Tetragonal K5ClBr4 from first principles

K5ClBr4 was built from Na5ClBr4 (I4/mmm) by replacing Na by K.

Structure relaxed by PBE in the program VASP. Also run on that structure: the hybrid HSE06 (VASP) and r2SCAN (VASP). Relaxed separately: the machine-learned potential SevenNet-l3i5.

Computing times, on virtual CPUs of a shared server
Method | k-points | One run
PBE (VASP) | 5×5×5 | 4.2 min on 2 CPUs
r2SCAN (VASP) | 5×5×5 | 34 min on 4 CPUs
HSE06 (VASP) | 3×3×3 | 6 min on 8 CPUs
SevenNet-l3i5 | n/a | under 1 s on 1 CPU
One run is the wall time to compute the 10-atom cell from scratch, at fixed geometry with those k-points, plus any analysis of its bands, orbitals and charges, which differs between methods.

The formation energy's elemental references include the Br2 molecule.

The crystal is tetragonal (I4/mmm). Its primitive cell in extended XYZ format, in Å:
10
Lattice="0 -4.7046 0 -4.7046 0 0 2.3523 -2.3523 -16.6078" pbc="T T T"
K 0 -4.705 -6.635
K -2.352 -2.352 -9.973
K 0 -4.705 -13.385
K 0 0 0
K -2.352 -2.352 -3.223
Cl -2.352 -2.352 0
Br 0 -4.705 -3.285
Br -2.352 -2.352 -6.611
Br 0 -4.705 -9.997
Br -2.352 -2.352 -13.323

Band gap (eV): PBE gives 4.36, HSE06 gives 5.55, r2SCAN gives 5.00
Formation energy (eV/atom): PBE gives −1.858, SevenNet-l3i5 gives −1.881
Volume per atom (Å³): PBE gives 36.76, SevenNet-l3i5 gives 36.85
Bulk modulus (GPa): SevenNet-l3i5 gives 14
Harmonic-mean electron mass (m_e): PBE gives 0.402, r2SCAN gives 0.409
Harmonic-mean hole mass (m_e): PBE gives 1.70, r2SCAN gives 1.80
Shear modulus (GPa): SevenNet-l3i5 gives 7
Debye temperature from elasticity (K): SevenNet-l3i5 gives 170
Highest TO phonon at Γ (cm⁻¹): PBE gives 156, SevenNet-l3i5 gives 148

In PBE the gap is direct; the valence edge is mainly Br p.

At 0 K, PBE finds no imaginary vibration at the zone centre.